Computed properties of Y2CoMnCSi2 (Cm)

The starting structure is a calculated one from the Open Quantum Materials Database.

VASP relaxed the cell in r2SCAN, with PBE PAW potentials (C, Si, Mn_pv, Co, Y_sv), a 520 eV cutoff, Gaussian smearing of 0.1 eV. A copy was also relaxed with PBEsol (VASP) and the machine-learned potential SevenNet-0.

Computing times, on virtual CPUs of a shared Intel Xeon server
Method | k-points | One run
r2SCAN (VASP) | 12×12×8 | not given
r2SCAN (GPAW) | 12×12×8 | 23 min on 8 CPUs
PBEsol (VASP) | 12×12×8 | not given
OFR2 (VASP) | 12×12×8 | not given
SevenNet-0 | n/a | under 1 s on 1 CPU
PBEsol+DMFT (w2dynamics) | 10×10×10 | not given
One run is the wall time to compute the 7-atom cell from scratch, at fixed geometry with those k-points, plus any analysis of its bands, orbitals and charges, which differs between methods. DMFT's k-points and times are for primitive cells, which can have fewer atoms, and one run covers its bands and all the iterations of its loop.

The properties listed below are for a state with no moment on Co or Mn. The formation energy's elemental references include diamond-cubic C and antiferromagnetic fcc Mn. The density of states is a broadened average over interpolated bands, and can be 20% or more from the value at the Fermi level itself.

Property | r2SCAN | PBEsol | SevenNet-0
Formation energy (eV/atom) | −0.690 | −0.775 | −0.699
Volume per atom (Å³) | 15.44 | 15.06 | 15.87
Bulk modulus (GPa) | n/a | n/a | 121
Density of states at E_F (states/eV per atom) | 0.44 | 0.48 | n/a

It has no band gap in r2SCAN, and the states at the Fermi level are mainly Mn d and Co d. Dynamical mean-field theory (PBEsol+DMFT in w2dynamics; U = 7.3 eV and J = 0.88 eV on Co d; U = 6 eV and J = 0.76 eV on Mn d) describes the paramagnet at 600 K. Such results depend on U and J. The paramagnet is a Fermi liquid. It has a mass enhancement of 1.2 and no large unscreened d moment.

At 0 K, SevenNet-0 finds no imaginary vibration in a supercell of 56 atoms.

data_Y2CoMnCSi2
_symmetry_space_group_name_H-M 'Cm'
_symmetry_Int_Tables_number 8
_cell_length_a 10.583
_cell_length_b 3.927
_cell_length_c 6.751
_cell_angle_alpha 90
_cell_angle_beta 129.63
_cell_angle_gamma 90
loop_
_atom_site_label
_atom_site_fract_x
_atom_site_fract_y
_atom_site_fract_z
C1 0.5562 0 0.8224
Si1 0.3964 0 0.2155
Si2 0.7217 0 0.4302
Mn1 0.3603 0 0.5199
Co1 0.7624 0 0.1341
Y1 0.0022 0 0.0034
Y2 0.1187 0 0.651